Relaxed structures: PtAu3

The outermost plane of Au on both faces of a (11-20) film of PtAu3 was replaced by Li, Ni or Pd. The film has 20 atoms in its cell. They relaxed, at the in-plane lattice that an earlier step gave it.

A (11-20) film of PtAu3, about 7 Å thick ({110} on the underlying cubic axes), relaxed in PBEsol:
20
Lattice="9.6011 -0.0001 0 -0.8362 4.8361 0 0 0 18.667" pbc="T T F"
Au 4.801 0 6.502
Au 2.104 1.239 6.533
Au 6.661 3.597 6.533
Pt -0.418 2.418 6.746
Au 6.995 1.142 7.821
Au 4.382 2.418 7.779
Au 1.77 3.694 7.821
Pt 0 0 7.931
Au 4.801 0 9.333
Au 2.189 1.277 9.333
Pt -0.418 2.418 9.333
Au 6.575 3.559 9.333
Pt 0 0 10.736
Au 6.995 1.142 10.846
Au 1.77 3.694 10.846
Au 4.382 2.418 10.888
Pt -0.418 2.418 11.921
Au 2.104 1.239 12.134
Au 6.661 3.597 12.134
Au 4.801 0 12.165

A (11-20) film of PtAu3, about 7 Å thick ({110} on the underlying cubic axes), with Li for the outermost Au, relaxed in PBEsol:
20
Lattice="9.6011 -0.0001 0 -0.8362 4.8361 0 0 0 18.6632" pbc="T T F"
Li 1.908 1.239 6.633
Li 6.856 3.597 6.633
Li 4.801 0 6.701
Pt -0.418 2.418 6.801
Au 6.957 1.152 7.781
Au 4.382 2.418 7.805
Au 1.808 3.684 7.781
Pt 0 0 7.951
Au 4.801 0 9.332
Au 2.198 1.233 9.332
Pt -0.418 2.418 9.332
Au 6.567 3.603 9.332
Pt 0 0 10.712
Au 6.957 1.152 10.882
Au 4.382 2.418 10.858
Au 1.808 3.684 10.882
Pt -0.418 2.418 11.863
Li 4.801 0 11.962
Li 1.908 1.239 12.03
Li 6.856 3.597 12.03

A (11-20) film of PtAu3, about 7 Å thick ({110} on the underlying cubic axes), with Ni for the outermost Au, spin-polarized, relaxed in PBEsol:
20
Lattice="9.6011 -0.0001 0 -0.8362 4.8361 0 0 0 18.6632" pbc="T T F"
Ni 4.801 0 6.85
Pt -0.418 2.418 6.806
Ni 1.952 1.353 6.873
Ni 6.812 3.483 6.873
Au 4.382 2.418 7.532
Au 6.974 1.032 7.618
Au 1.791 3.804 7.618
Pt 0 0 7.807
Au 4.801 0 9.332
Au 2.217 1.333 9.332
Pt -0.418 2.418 9.332
Au 6.548 3.503 9.332
Pt 0 0 10.857
Au 6.974 1.032 11.046
Au 1.791 3.804 11.046
Au 4.382 2.418 11.131
Ni 4.801 0 11.813
Ni 1.952 1.353 11.79
Ni 6.812 3.483 11.79
Pt -0.418 2.418 11.857

A (11-20) film of PtAu3, about 7 Å thick ({110} on the underlying cubic axes), with Pd for the outermost Au, relaxed in PBEsol:
20
Lattice="9.6011 -0.0001 0 -0.8362 4.8361 0 0 0 18.6632" pbc="T T F"
Pd 4.801 0 6.636
Pd 2.088 1.261 6.65
Pd 6.677 3.575 6.65
Pt -0.418 2.418 6.79
Au 6.988 1.132 7.814
Au 4.382 2.418 7.766
Au 1.777 3.704 7.814
Pt 0 0 7.89
Au 4.801 0 9.332
Au 2.188 1.272 9.332
Pt -0.418 2.418 9.332
Au 6.577 3.564 9.332
Pt 0 0 10.773
Au 6.988 1.132 10.849
Au 1.777 3.704 10.849
Au 4.382 2.418 10.898
Pt -0.418 2.418 11.873
Pd 4.801 0 12.027
Pd 2.088 1.261 12.013
Pd 6.677 3.575 12.013
